Relaxed structures: Ti2CuGe

Biaxial strain was applied to Ti2CuGe in the (001) plane. Positive strain is tensile. The atoms and the rest of the lattice relaxed, so that the only stress is the imposed one.

Ti2CuGe (P4/mmm), relaxed in optB88-vdW (VASP):
{"group": "P4/mmm", "cell": {"a": 3.962, "c": 3.789}, "sites": [["Cu", "1a", 0, 0, 0], ["Ge", "1c", 0.5, 0.5, 0], ["Ti", "2e", 0, 0.5, 0.5]]}

Ti2CuGe (P4/mmm), relaxed in optPBE-vdW (VASP):
{"group": "P4/mmm", "cell": {"a": 3.981, "c": 3.806}, "sites": [["Cu", "1a", 0, 0, 0], ["Ge", "1c", 0.5, 0.5, 0], ["Ti", "2e", 0, 0.5, 0.5]]}

Ti2CuGe (P4/mmm), relaxed in r2SCAN+rVV10+SOC (our DFT code):
{"group": "P4/mmm", "cell": {"a": 3.925, "c": 3.778}, "sites": [["Cu", "1a", 0, 0, 0], ["Ge", "1c", 0.5, 0.5, 0], ["Ti", "2e", 0, 0.5, 0.5]]}

Ti2CuGe (P4/mmm), relaxed in HSEsol (our DFT code):
{"group": "P4/mmm", "cell": {"a": 3.928, "c": 3.715}, "sites": [["Cu", "1a", 0, 0, 0], ["Ge", "1c", 0.5, 0.5, 0], ["Ti", "2e", 0, 0.5, 0.5]]}

Ti2CuGe (P4/mmm), -1% biaxial strain in the (001) plane, relaxed in r2SCAN (our DFT code):
{"group": "P4/mmm", "cell": {"a": 3.9, "c": 3.835}, "sites": [["Cu", "1a", 0, 0, 0], ["Ge", "1c", 0.5, 0.5, 0], ["Ti", "2e", 0, 0.5, 0.5]]}

Ti2CuGe (P4/mmm), -1% biaxial strain in the (001) plane, relaxed in PBEsol (our DFT code):
{"group": "P4/mmm", "cell": {"a": 3.854, "c": 3.834}, "sites": [["Cu", "1a", 0, 0, 0], ["Ge", "1c", 0.5, 0.5, 0], ["Ti", "2e", 0, 0.5, 0.5]]}

Ti2CuGe (P4/mmm), -1% biaxial strain in the (001) plane, relaxed in optB88-vdW (VASP):
{"group": "P4/mmm", "cell": {"a": 3.922, "c": 3.841}, "sites": [["Cu", "1a", 0, 0, 0], ["Ge", "1c", 0.5, 0.5, 0], ["Ti", "2e", 0, 0.5, 0.5]]}

Ti2CuGe (P4/mmm), -1% biaxial strain in the (001) plane, relaxed in optPBE-vdW (VASP):
{"group": "P4/mmm", "cell": {"a": 3.941, "c": 3.856}, "sites": [["Cu", "1a", 0, 0, 0], ["Ge", "1c", 0.5, 0.5, 0], ["Ti", "2e", 0, 0.5, 0.5]]}

Ti2CuGe (P4/mmm), -1% biaxial strain in the (001) plane, relaxed in r2SCAN+rVV10+SOC (our DFT code):
{"group": "P4/mmm", "cell": {"a": 3.885, "c": 3.828}, "sites": [["Cu", "1a", 0, 0, 0], ["Ge", "1c", 0.5, 0.5, 0], ["Ti", "2e", 0, 0.5, 0.5]]}

Ti2CuGe (P4/mmm), -1% biaxial strain in the (001) plane, relaxed in HSEsol (our DFT code):
{"group": "P4/mmm", "cell": {"a": 3.89, "c": 3.755}, "sites": [["Cu", "1a", 0, 0, 0], ["Ge", "1c", 0.5, 0.5, 0], ["Ti", "2e", 0, 0.5, 0.5]]}

Ti2CuGe (P4/mmm), -1% biaxial strain in the (001) plane, relaxed in HSE06 (our DFT code):
{"group": "P4/mmm", "cell": {"a": 3.931, "c": 3.783}, "sites": [["Cu", "1a", 0, 0, 0], ["Ge", "1c", 0.5, 0.5, 0], ["Ti", "2e", 0, 0.5, 0.5]]}

Ti2CuGe (P4/mmm), -0.5% biaxial strain in the (001) plane, relaxed in r2SCAN (our DFT code):
{"group": "P4/mmm", "cell": {"a": 3.919, "c": 3.811}, "sites": [["Cu", "1a", 0, 0, 0], ["Ge", "1c", 0.5, 0.5, 0], ["Ti", "2e", 0, 0.5, 0.5]]}

Ti2CuGe (P4/mmm), -0.5% biaxial strain in the (001) plane, relaxed in PBEsol (our DFT code):
{"group": "P4/mmm", "cell": {"a": 3.873, "c": 3.81}, "sites": [["Cu", "1a", 0, 0, 0], ["Ge", "1c", 0.5, 0.5, 0], ["Ti", "2e", 0, 0.5, 0.5]]}

Ti2CuGe (P4/mmm), -0.5% biaxial strain in the (001) plane, relaxed in optB88-vdW (VASP):
{"group": "P4/mmm", "cell": {"a": 3.942, "c": 3.815}, "sites": [["Cu", "1a", 0, 0, 0], ["Ge", "1c", 0.5, 0.5, 0], ["Ti", "2e", 0, 0.5, 0.5]]}

Ti2CuGe (P4/mmm), -0.5% biaxial strain in the (001) plane, relaxed in optPBE-vdW (VASP):
{"group": "P4/mmm", "cell": {"a": 3.961, "c": 3.831}, "sites": [["Cu", "1a", 0, 0, 0], ["Ge", "1c", 0.5, 0.5, 0], ["Ti", "2e", 0, 0.5, 0.5]]}

Ti2CuGe (P4/mmm), -0.5% biaxial strain in the (001) plane, relaxed in r2SCAN+rVV10+SOC (our DFT code):
{"group": "P4/mmm", "cell": {"a": 3.905, "c": 3.803}, "sites": [["Cu", "1a", 0, 0, 0], ["Ge", "1c", 0.5, 0.5, 0], ["Ti", "2e", 0, 0.5, 0.5]]}

Ti2CuGe (P4/mmm), -0.5% biaxial strain in the (001) plane, relaxed in HSEsol (our DFT code):
{"group": "P4/mmm", "cell": {"a": 3.91, "c": 3.733}, "sites": [["Cu", "1a", 0, 0, 0], ["Ge", "1c", 0.5, 0.5, 0], ["Ti", "2e", 0, 0.5, 0.5]]}

Ti2CuGe (P4/mmm), -0.5% biaxial strain in the (001) plane, relaxed in HSE06 (our DFT code):
{"group": "P4/mmm", "cell": {"a": 3.951, "c": 3.763}, "sites": [["Cu", "1a", 0, 0, 0], ["Ge", "1c", 0.5, 0.5, 0], ["Ti", "2e", 0, 0.5, 0.5]]}

Ti2CuGe (P4/mmm), +0.5% biaxial strain in the (001) plane, relaxed in r2SCAN (our DFT code):
{"group": "P4/mmm", "cell": {"a": 3.959, "c": 3.762}, "sites": [["Cu", "1a", 0, 0, 0], ["Ge", "1c", 0.5, 0.5, 0], ["Ti", "2e", 0, 0.5, 0.5]]}

Ti2CuGe (P4/mmm), +0.5% biaxial strain in the (001) plane, relaxed in PBEsol (our DFT code):
{"group": "P4/mmm", "cell": {"a": 3.912, "c": 3.761}, "sites": [["Cu", "1a", 0, 0, 0], ["Ge", "1c", 0.5, 0.5, 0], ["Ti", "2e", 0, 0.5, 0.5]]}

Ti2CuGe (P4/mmm), +0.5% biaxial strain in the (001) plane, relaxed in optB88-vdW (VASP):
{"group": "P4/mmm", "cell": {"a": 3.981, "c": 3.764}, "sites": [["Cu", "1a", 0, 0, 0], ["Ge", "1c", 0.5, 0.5, 0], ["Ti", "2e", 0, 0.5, 0.5]]}

Ti2CuGe (P4/mmm), +0.5% biaxial strain in the (001) plane, relaxed in optPBE-vdW (VASP):
{"group": "P4/mmm", "cell": {"a": 4.001, "c": 3.782}, "sites": [["Cu", "1a", 0, 0, 0], ["Ge", "1c", 0.5, 0.5, 0], ["Ti", "2e", 0, 0.5, 0.5]]}

Ti2CuGe (P4/mmm), +0.5% biaxial strain in the (001) plane, relaxed in r2SCAN+rVV10+SOC (our DFT code):
{"group": "P4/mmm", "cell": {"a": 3.944, "c": 3.754}, "sites": [["Cu", "1a", 0, 0, 0], ["Ge", "1c", 0.5, 0.5, 0], ["Ti", "2e", 0, 0.5, 0.5]]}

Ti2CuGe (P4/mmm), +0.5% biaxial strain in the (001) plane, relaxed in HSEsol (our DFT code):
{"group": "P4/mmm", "cell": {"a": 3.949, "c": 3.692}, "sites": [["Cu", "1a", 0, 0, 0], ["Ge", "1c", 0.5, 0.5, 0], ["Ti", "2e", 0, 0.5, 0.5]]}

Ti2CuGe (P4/mmm), +0.5% biaxial strain in the (001) plane, relaxed in HSE06 (our DFT code):
{"group": "P4/mmm", "cell": {"a": 3.991, "c": 3.723}, "sites": [["Cu", "1a", 0, 0, 0], ["Ge", "1c", 0.5, 0.5, 0], ["Ti", "2e", 0, 0.5, 0.5]]}

Ti2CuGe (P4/mmm), +1% biaxial strain in the (001) plane, relaxed in r2SCAN (our DFT code):
{"group": "P4/mmm", "cell": {"a": 3.978, "c": 3.738}, "sites": [["Cu", "1a", 0, 0, 0], ["Ge", "1c", 0.5, 0.5, 0], ["Ti", "2e", 0, 0.5, 0.5]]}

Ti2CuGe (P4/mmm), +1% biaxial strain in the (001) plane, relaxed in PBEsol (our DFT code):
{"group": "P4/mmm", "cell": {"a": 3.932, "c": 3.737}, "sites": [["Cu", "1a", 0, 0, 0], ["Ge", "1c", 0.5, 0.5, 0], ["Ti", "2e", 0, 0.5, 0.5]]}

Ti2CuGe (P4/mmm), +1% biaxial strain in the (001) plane, relaxed in optB88-vdW (VASP):
{"group": "P4/mmm", "cell": {"a": 4.001, "c": 3.739}, "sites": [["Cu", "1a", 0, 0, 0], ["Ge", "1c", 0.5, 0.5, 0], ["Ti", "2e", 0, 0.5, 0.5]]}

Ti2CuGe (P4/mmm), +1% biaxial strain in the (001) plane, relaxed in optPBE-vdW (VASP):
{"group": "P4/mmm", "cell": {"a": 4.021, "c": 3.757}, "sites": [["Cu", "1a", 0, 0, 0], ["Ge", "1c", 0.5, 0.5, 0], ["Ti", "2e", 0, 0.5, 0.5]]}

Ti2CuGe (P4/mmm), +1% biaxial strain in the (001) plane, relaxed in r2SCAN+rVV10+SOC (our DFT code):
{"group": "P4/mmm", "cell": {"a": 3.964, "c": 3.73}, "sites": [["Cu", "1a", 0, 0, 0], ["Ge", "1c", 0.5, 0.5, 0], ["Ti", "2e", 0, 0.5, 0.5]]}

Ti2CuGe (P4/mmm), +1% biaxial strain in the (001) plane, relaxed in HSEsol (our DFT code):
{"group": "P4/mmm", "cell": {"a": 3.969, "c": 3.671}, "sites": [["Cu", "1a", 0, 0, 0], ["Ge", "1c", 0.5, 0.5, 0], ["Ti", "2e", 0, 0.5, 0.5]]}

Ti2CuGe (P4/mmm), +1% biaxial strain in the (001) plane, relaxed in HSE06 (our DFT code):
{"group": "P4/mmm", "cell": {"a": 4.011, "c": 3.702}, "sites": [["Cu", "1a", 0, 0, 0], ["Ge", "1c", 0.5, 0.5, 0], ["Ti", "2e", 0, 0.5, 0.5]]}

Ti2CuGe (P4/mmm), +1% biaxial strain in the (001) plane, other dimensions held, relaxed in r2SCAN (our DFT code):
{"group": "P4/mmm", "cell": {"a": 3.978, "c": 3.786}, "sites": [["Cu", "1a", 0, 0, 0], ["Ge", "1c", 0.5, 0.5, 0], ["Ti", "2e", 0, 0.5, 0.5]]}

Ti2CuGe (P4/mmm), +1% biaxial strain in the (001) plane, other dimensions held, relaxed in PBEsol (our DFT code):
{"group": "P4/mmm", "cell": {"a": 3.932, "c": 3.786}, "sites": [["Cu", "1a", 0, 0, 0], ["Ge", "1c", 0.5, 0.5, 0], ["Ti", "2e", 0, 0.5, 0.5]]}

Ti2CuGe (P4/mmm), +1% biaxial strain in the (001) plane, other dimensions held, relaxed in optB88-vdW (VASP):
{"group": "P4/mmm", "cell": {"a": 4.001, "c": 3.789}, "sites": [["Cu", "1a", 0, 0, 0], ["Ge", "1c", 0.5, 0.5, 0], ["Ti", "2e", 0, 0.5, 0.5]]}

Ti2CuGe (P4/mmm), +1% biaxial strain in the (001) plane, other dimensions held, relaxed in optPBE-vdW (VASP):
{"group": "P4/mmm", "cell": {"a": 4.021, "c": 3.806}, "sites": [["Cu", "1a", 0, 0, 0], ["Ge", "1c", 0.5, 0.5, 0], ["Ti", "2e", 0, 0.5, 0.5]]}

Ti2CuGe (P4/mmm), +1% biaxial strain in the (001) plane, other dimensions held, relaxed in r2SCAN+rVV10+SOC (our DFT code):
{"group": "P4/mmm", "cell": {"a": 3.964, "c": 3.778}, "sites": [["Cu", "1a", 0, 0, 0], ["Ge", "1c", 0.5, 0.5, 0], ["Ti", "2e", 0, 0.5, 0.5]]}

Ti2CuGe (P4/mmm), +1% biaxial strain in the (001) plane, other dimensions held, relaxed in HSEsol (our DFT code):
{"group": "P4/mmm", "cell": {"a": 3.969, "c": 3.714}, "sites": [["Cu", "1a", 0, 0, 0], ["Ge", "1c", 0.5, 0.5, 0], ["Ti", "2e", 0, 0.5, 0.5]]}

Ti2CuGe (P4/mmm), +1% biaxial strain in the (001) plane, other dimensions held, relaxed in HSE06 (our DFT code):
{"group": "P4/mmm", "cell": {"a": 4.011, "c": 3.744}, "sites": [["Cu", "1a", 0, 0, 0], ["Ge", "1c", 0.5, 0.5, 0], ["Ti", "2e", 0, 0.5, 0.5]]}
